Relaxed structures: Ag7Cu2

One point defect at a time was put into Ag7Cu2: Cu-on-Ag antisite (site 2 of 4); Ag vacancy (site 4 of 4). The perfect cell has 27 atoms. Its lattice was held, and the atoms relaxed.

A neutral Cu-on-Ag antisite (site 2 of 4) in Ag7Cu2 (C2/m), 27-atom cell, relaxed in r2SCAN:
27
Lattice="4.7745 4.3437 0.0395 -4.7745 4.3437 -0.0395 0.1479 4.3437 10.4186" pbc="T T T"
Ag -4.757 4.344 -0.039
Ag -2.18 4.344 1.223
Ag 2.593 2.89 1.257
Ag 2.593 5.797 1.257
Ag 0.404 1.457 2.515
Ag 0.397 4.344 2.506
Ag 0.404 7.231 2.515
Ag 2.984 4.344 3.767
Ag -1.778 5.793 3.754
Ag 2.997 7.238 3.794
Cu 0.904 8.687 4.707
Cu 0.919 2.924 4.757
Cu 0.919 5.763 4.757
Cu -0.787 4.344 5.754
Cu -0.846 7.293 5.756
Cu -0.846 10.082 5.756
Ag -2.856 5.81 6.648
Cu -2.871 8.687 6.592
Ag 1.919 7.221 6.687
Ag -0.202 5.772 7.891
Ag -0.263 8.687 7.913
Ag -0.202 11.603 7.891
Ag -2.419 7.256 9.094
Ag -2.419 10.119 9.094
Ag 2.359 8.687 9.168
Ag 0.164 7.236 10.404
Ag 0.164 10.139 10.404

A neutral Cu-on-Ag antisite (site 2 of 4) in Ag7Cu2 (C2/m), 27-atom cell, relaxed in PBEsol:
27
Lattice="4.7205 4.2949 0.0322 -4.7205 4.2949 -0.0322 0.1312 4.2949 10.3183" pbc="T T T"
Ag -4.705 4.295 -0.032
Ag 2.566 2.858 1.236
Ag -2.154 4.295 1.21
Ag 2.566 5.732 1.236
Ag 0.405 1.441 2.475
Ag 0.399 4.295 2.466
Ag 0.405 7.149 2.475
Ag 2.964 4.295 3.708
Ag -1.749 5.728 3.705
Ag 2.971 7.156 3.737
Cu 0.899 8.59 4.65
Cu 0.916 2.897 4.697
Cu 0.916 5.693 4.697
Cu -0.799 4.295 5.705
Cu -0.85 7.205 5.706
Cu -0.85 9.974 5.706
Ag -2.848 5.745 6.6
Ag 1.872 7.14 6.632
Cu -2.86 8.59 6.571
Ag -0.226 5.709 7.832
Ag -0.279 8.59 7.85
Ag -0.226 11.47 7.832
Ag -2.411 7.173 9.02
Ag -2.411 10.006 9.02
Ag 2.312 8.59 9.082
Ag 0.146 7.155 10.304
Ag 0.146 10.024 10.304

A neutral Ag vacancy (site 4 of 4) in Ag7Cu2 (C2/m), 27-atom cell, relaxed in r2SCAN:
26
Lattice="4.7745 4.3437 0.0395 -4.7745 4.3437 -0.0395 0.1479 4.3437 10.4186" pbc="T T T"
Ag 2.604 2.897 1.248
Ag -2.163 4.344 1.222
Ag 2.604 5.79 1.248
Ag 0.412 1.448 2.472
Ag 0.414 4.344 2.489
Ag 0.412 7.24 2.472
Ag 2.994 4.344 3.799
Ag -1.764 5.804 3.758
Ag 3.01 7.228 3.798
Cu 0.878 2.875 4.694
Cu 0.878 5.812 4.694
Cu 0.916 8.687 4.667
Cu -0.8 4.344 5.768
Cu -0.766 7.312 5.809
Cu -0.766 10.063 5.809
Ag -2.875 8.687 6.649
Ag -2.889 5.783 6.652
Ag 1.885 7.248 6.692
Ag -0.255 5.827 7.927
Ag -0.255 11.548 7.927
Ag -2.405 7.254 9.116
Ag -2.405 10.121 9.116
Ag 2.322 8.687 9.152
Ag 0.162 7.258 10.381
Ag -4.601 8.687 10.352
Ag 0.162 10.117 10.381

A neutral Ag vacancy (site 4 of 4) in Ag7Cu2 (C2/m), 27-atom cell, relaxed in PBEsol:
26
Lattice="4.7205 4.2949 0.0322 -4.7205 4.2949 -0.0322 0.1312 4.2949 10.3183" pbc="T T T"
Ag 2.577 2.864 1.228
Ag -2.138 4.295 1.211
Ag 2.577 5.726 1.228
Ag 0.412 1.432 2.436
Ag 0.414 4.295 2.449
Ag 0.412 7.157 2.436
Ag 2.972 4.295 3.74
Ag -1.736 5.738 3.71
Ag 2.985 7.147 3.742
Cu 0.879 2.847 4.64
Cu 0.879 5.743 4.64
Cu 0.909 8.59 4.615
Cu -0.813 4.295 5.72
Cu -0.78 7.224 5.76
Cu -0.78 9.955 5.76
Ag -2.882 5.717 6.609
Ag 1.839 7.167 6.641
Ag -2.866 8.59 6.606
Ag -0.273 5.758 7.866
Ag -0.273 11.421 7.866
Ag -2.396 7.173 9.039
Ag -2.396 10.007 9.039
Ag 2.279 8.59 9.068
Ag 0.145 7.176 10.28
Ag -4.565 8.59 10.261
Ag 0.145 10.003 10.28
